Trigonal AgRhS2 from first principles

The starting structure is a calculated one from the Open Quantum Materials Database.

How was it computed?
We optimised the atoms and lattice with plane-wave HSE06 in VASP, keeping the symmetry. We then ran MS2 (GPAW) on the result. For comparison we relaxed it with r2SCAN (VASP) and the machine-learned potential PET-OMat-S.

Computing times, on virtual CPUs of a shared Intel Xeon server
Method | k-points | One run
HSE06 (VASP) | 4×4×4 | not given
r2SCAN (VASP) | 12×12×12 | not given
MS2 (GPAW) | 12×12×12 | 16 min on 4 CPUs
TASK (GPAW) | 12×12×12 | 21 min on 2 CPUs
PET-OMat-S | n/a | under 1 s on 1 CPU
PBEsol+DMFT (w2dynamics) | 12×12×12 | not given
One run is the wall time to compute the 4-atom cell from scratch, at fixed geometry with those k-points, plus any analysis of its bands, orbitals and charges, which differs between methods. Semilocal runs correct the energies, forces and stresses of HSE06 (VASP) for a coarse k-mesh, and a single run's time leaves them out. DMFT's k-points and times are for primitive cells, which can have fewer atoms, and one run covers its bands and all the iterations of its loop.

The formation energy's elemental references include the S8 molecule. The HSE06 k-mesh is coarse, which can put its gap about 0.05 eV off.

Where are the atoms?
The crystal is trigonal (R-3m). Its primitive cell in fractional coordinates:
a, b, c = 3.541, 3.541, 7.393 Å; α, β, γ = 103.86°, 103.86°, 60°
S 0.1115 0.1115 0.3344
S 0.8885 0.8885 0.6656
Rh 0.5 0.5 0.5
Ag 0 0 0

Rh has 6 S at 2.36 Å.

What is known of its stability?
At 0 K, PBEsol in the program VASP finds no imaginary vibration at the zone centre, though PET-OMat-S finds a vibration that is very soft or unstable.

What does the calculation predict?
Band gap (eV): HSE06 gives 1.74, r2SCAN gives 0.91, MS2 gives 1.21
Formation energy (eV/atom): HSE06 gives −0.555, r2SCAN gives −0.473, PET-OMat-S gives −0.372
Volume per atom (Å³): HSE06 gives 19.29, r2SCAN gives 19.29, PET-OMat-S gives 19.66
Bulk modulus (GPa): PET-OMat-S gives 85
Harmonic-mean electron mass (m_e): r2SCAN gives 0.298
Harmonic-mean hole mass (m_e): r2SCAN gives 0.92
Highest TO phonon at Γ (cm⁻¹): PET-OMat-S gives 381

In HSE06 the gap is indirect. Dynamical mean-field theory (PBEsol+DMFT in w2dynamics; U = 4.5 eV and J = 0.67 eV on Rh d; a static U of 3 eV on S p) describes the paramagnet at 600 K. Such results depend on U and J, and a gap is typically 0.6 eV off. The paramagnet is an insulator, whose states are 39% Rh d just below the gap and 43% just above. It has a gap of about 1.1 eV and no large unscreened d moment.